Relaxed structures: Ca2Pd3AuAs4

One point defect at a time was put into Ca2Pd3AuAs4: As vacancy (site 2 of 3); As vacancy (site 3 of 3). The perfect cell has 40 atoms. Its lattice was held, and the atoms relaxed.

Ca2Pd3AuAs4 (P-4m2), relaxed in r2SCAN:
{"group": "P-4m2", "cell": {"a": 4.354, "c": 10.331}, "sites": [["As", "1c", 0.5, 0.5, 0.5], ["As", "1d", 0, 0, 0.5], ["As", "2g", 0, 0.5, 0.8582], ["Au", "1b", 0.5, 0.5, 0], ["Ca", "2g", 0, 0.5, 0.2497], ["Pd", "1a", 0, 0, 0], ["Pd", "2g", 0, 0.5, 0.6226]]}

Ca2Pd3AuAs4 (started in P-4m2), relaxed in PBEsol (doubtful: it relaxed to a cell whose proportions differ from the given one's by over 8%):
{"group": "C222", "cell": {"a": 6.096, "b": 6.097, "c": 10.292}, "sites": [["As", "2c", 0, 0.5, 0.5], ["As", "2d", 0, 0, 0.5], ["As", "4k", 0.25, 0.25, 0.141], ["Au", "2b", 0, 0.5, 0], ["Ca", "4k", 0.25, 0.25, 0.7507], ["Pd", "2a", 0, 0, 0], ["Pd", "4k", 0.25, 0.25, 0.3756]]}

A neutral As vacancy (site 2 of 3) in Ca2Pd3AuAs4 (P-4m2), 40-atom cell, relaxed in r2SCAN:
{"group": "I-4m2", "cell": {"a": 8.707, "c": 20.661}, "sites": [["As", "2b", 0, 0, 0.5], ["As", "4f", 0, 0.5, 0.0006], ["As", "8g", 0.2397, 0.2397, 0], ["As", "8i", 0, 0.2469, 0.1799], ["As", "8i", 0, 0.25, 0.677], ["Au", "8h", 0.2479, 0.2521, 0.75], ["Ca", "8i", 0, 0.2513, 0.376], ["Ca", "8i", 0, 0.2518, 0.875], ["Pd", "2c", 0, 0.5, 0.25], ["Pd", "2d", 0, 0.5, 0.75], ["Pd", "4e", 0, 0, 0.2541], ["Pd", "8i", 0, 0.2439, 0.0632], ["Pd", "8i", 0, 0.251, 0.5583]]}

A neutral As vacancy (site 2 of 3) in Ca2Pd3AuAs4 (P-4m2), 40-atom cell, relaxed in PBEsol (doubtful: it relaxed to a cell whose proportions differ from the given one's by over 8%):
{"group": "F222", "cell": {"a": 12.192, "b": 12.194, "c": 20.584}, "sites": [["As", "4b", 0, 0, 0.5], ["As", "8e", 0.2419, 0, 0], ["As", "8f", 0, 0.2419, 0], ["As", "8h", 0.25, 0.25, 0.5005], ["As", "16k", 0.1233, 0.1233, 0.8204], ["As", "16k", 0.1252, 0.1252, 0.322], ["Au", "8i", 0.25, 0.0009, 0.25], ["Au", "8j", 0.0008, 0.25, 0.25], ["Ca", "16k", 0.1258, 0.1258, 0.1253], ["Ca", "16k", 0.1258, 0.1258, 0.6243], ["Pd", "4c", 0.25, 0.25, 0.25], ["Pd", "4d", 0.25, 0.25, 0.75], ["Pd", "8g", 0, 0, 0.2535], ["Pd", "16k", 0.1212, 0.1212, 0.9373], ["Pd", "16k", 0.1254, 0.1254, 0.44]]}

A neutral As vacancy (site 3 of 3) in Ca2Pd3AuAs4 (P-4m2), 40-atom cell, relaxed in r2SCAN:
39
Lattice="0 8.7073 0 -8.7073 0 0 4.3536 4.3536 10.3307" pbc="T T T"
Au -6.556 2.177 0.056
Au -2.152 2.177 0.056
Pd -4.354 0.157 0.165
Pd -4.354 4.197 0.165
As -6.554 4.421 1.444
As -2.153 4.421 1.444
As -6.554 8.64 1.444
As -2.153 8.64 1.444
Ca 0 6.53 2.442
Ca 0 2.177 2.524
Ca -4.354 2.177 2.615
Ca -4.354 6.53 2.591
Pd -6.609 4.295 3.919
Pd -2.098 4.295 3.919
Pd -6.609 8.766 3.919
Pd -2.098 8.766 3.919
As -4.354 4.291 5.108
As -2.114 6.53 5.123
As 2.114 6.53 5.123
As -4.354 8.77 5.108
As 0 4.242 5.372
As 0 8.819 5.372
As -2.035 10.884 5.357
As 2.035 10.884 5.357
Pd -4.354 6.53 6.293
Pd 0 6.53 6.487
Pd -4.354 10.884 6.454
Pd 0 10.884 7.081
Ca -2.274 4.441 7.732
Ca 2.274 4.441 7.732
Ca -2.274 8.62 7.732
Ca 2.274 8.62 7.732
As -4.354 6.53 8.821
As 0 6.53 8.922
As -4.354 10.884 8.989
Au -1.474 10.884 9.567
Au 1.474 10.884 9.567
Pd -4.354 8.75 10.323
Pd -4.354 13.018 10.323

A neutral As vacancy (site 3 of 3) in Ca2Pd3AuAs4 (P-4m2), 40-atom cell, relaxed in PBEsol (doubtful: it relaxed to a cell whose proportions differ from the given one's by over 8%):
39
Lattice="0.0008 8.622 0 -8.622 -0.0008 0 4.3114 4.3114 10.2921" pbc="T T T"
Pd -4.311 0.177 0.129
Au -6.487 2.155 0.051
Au -2.135 2.155 0.051
Pd -4.311 4.133 0.129
As -6.486 4.412 1.403
As -2.135 4.413 1.403
As -6.486 8.519 1.403
As -2.135 8.52 1.403
Ca 0 2.155 2.507
Ca 0.001 6.467 2.451
Ca -4.311 2.155 2.597
Ca -4.31 6.466 2.567
Pd -6.535 4.259 3.864
Pd -2.086 4.259 3.864
Pd -6.535 8.673 3.864
Pd -2.086 8.673 3.864
As -4.311 4.243 5.099
As -2.105 6.466 5.096
As 2.106 6.467 5.096
As -4.31 8.689 5.099
As 0 4.182 5.34
As 0.001 8.751 5.34
As -2.027 10.777 5.325
As 2.029 10.778 5.325
Pd -4.31 6.466 6.299
Pd 0.001 6.467 6.444
Pd -4.31 10.777 6.485
Pd 0.001 10.778 7.109
Ca -2.231 4.378 7.725
Ca 2.232 4.379 7.725
Ca -2.231 8.554 7.725
Ca 2.232 8.555 7.725
As -4.31 6.466 8.786
As 0.001 6.467 8.859
As -4.31 10.777 8.992
Au -1.481 10.777 9.646
Au 1.483 10.778 9.646
Pd -4.311 4.319 10.283
Pd -4.31 8.614 10.283
